Computed properties of La2Ag4MgTl (P4/mmm)

This crystal was built from LaAg2In (Fm-3m) by replacing 50% of the In by Mg in an ordered pattern, then replacing In by Tl.

Method
r2SCAN: meta-GGA DFT (our DFT code), gave the structure
PBE: plane-wave DFT (our DFT code), relaxed for itself
PET-MAD-S 1.6: machine-learned potential, relaxed for itself

Computing times, on virtual CPUs of a shared Intel Xeon (Granite Rapids) server
Method | k-points | One run
r2SCAN (our DFT code) | 7×7×5 | 33 s on 1 CPU
r2SCAN (VASP) | 7×7×5 | not given
PBE (our DFT code) | 7×7×5 | 19 s on 1 CPU
r2SCAN+rVV10 (VASP) | 7×7×5 | not given
PET-MAD-S 1.6 | n/a | under 1 s on 1 CPU
One run is the wall time to compute the 8-atom cell from scratch, at fixed geometry with those k-points, plus any analysis of its bands, orbitals and charges, which differs between methods.

A machine-learned potential finds that this structure, once disturbed, distorts and gains at least 10 meV per atom. The density of states is a broadened average over interpolated bands, and can be 20% or more from the value at the Fermi level itself.

Properties
Property | r2SCAN | PBE | PET-MAD-S 1.6
Formation energy (eV/atom) | −0.272 | −0.277 | −0.272
Volume per atom (Å³) | 23.77 | 24.28 | 23.77
Bulk modulus (GPa) | n/a | n/a | 57
Density of states at E_F (states/eV per atom) | 0.69 | 0.75 | n/a

It has no band gap in r2SCAN.

Stability
At 0 K, PET-MAD-S 1.6 finds it unstable, with imaginary vibration at the zone centre (down to 32i cm⁻¹).

Structure
The crystal is tetragonal, P4/mmm (No. 123), with a = 5.093 Å, c = 7.332 Å. Its sites are Ag 4i (0, 1/2, 0.239); Mg 1a (0, 0, 0); Tl 1d (1/2, 1/2, 1/2); La 1b (0, 0, 1/2), 1c (1/2, 1/2, 0).